Computed properties of Ba2SrBr6 (P-62m)

The starting structure is a calculated one from the Alexandria database (agm002139236).

How was it computed?
The geometry is from r2SCAN (VASP, 520 eV cutoff) under symmetry constraints. Values from the hybrid HSE06 (VASP), PBEsol (VASP) and the machine-learned potential SevenNet-l3i5 follow a separate relaxation.

Computing times, on virtual CPUs of a shared Intel Xeon server
Method | k-points | One run
r2SCAN (VASP) | 4×4×5 | not given
r2SCAN (GPAW) | 4×4×5 | 3.6 min on 2 CPUs
PBEsol (VASP) | 4×4×5 | not given
r2SCAN+D3(BJ) (GPAW) | 4×4×5 | 4 min on 2 CPUs
HSE06 (VASP) | 2×2×3 | not given
DD-RSH-CAM (VASP) | 2×2×3 | not given
SevenNet-l3i5 | n/a | under 1 s on 1 CPU
One run is the wall time to compute the 9-atom cell from scratch, at fixed geometry with those k-points, plus any analysis of its bands, orbitals and charges, which differs between methods. One run of DD-RSH-CAM (VASP) leaves out the run for its permittivity. Semilocal runs correct the energies, forces and stresses of HSE06 (VASP) for a coarse k-mesh, and a single run's time leaves them out.

The formation energy's elemental references include the Br2 molecule. The HSE06 k-mesh is coarse, which can put its gap about 0.1 eV off.

Where are the atoms?
The crystal is hexagonal (P-62m). Its primitive cell in POSCAR format:
Ba2SrBr6
1.0
8.4925 0 0
-4.2463 7.3547 0
0 0 4.7072
Br Sr Ba
6 1 2
Direct
0.2494 0 0
0.7506 0.7506 0
0 0.2494 0
0.5933 0 0.5
0.4067 0.4067 0.5
0 0.5933 0.5
0 0 0.5
0.3333 0.6667 0
0.6667 0.3333 0

What is known of its stability?
At 0 K, PBEsol finds no imaginary vibration at the zone centre.

What does the calculation predict?
Band gap (eV): r2SCAN gives 4.18, HSE06 gives 4.84, PBEsol gives 3.50
Formation energy (eV/atom): r2SCAN gives −2.628, HSE06 gives −2.447, PBEsol gives −2.366, SevenNet-l3i5 gives −2.288
Volume per atom (Å³): r2SCAN gives 32.67, HSE06 gives 32.77, PBEsol gives 31.10, SevenNet-l3i5 gives 33.64
Mean static permittivity: PBEsol gives 10.8
Bulk modulus (GPa): r2SCAN gives 33, HSE06 gives 30, PBEsol gives 34, SevenNet-l3i5 gives 30
Harmonic-mean electron mass (m_e): r2SCAN gives 0.545, PBEsol gives 0.512
Harmonic-mean hole mass (m_e): r2SCAN gives 1.08, PBEsol gives 0.92
Mean electronic permittivity: PBEsol gives 3.93

In r2SCAN the gap is direct; the valence edge is mainly Br p; the conduction edge is mainly Ba d.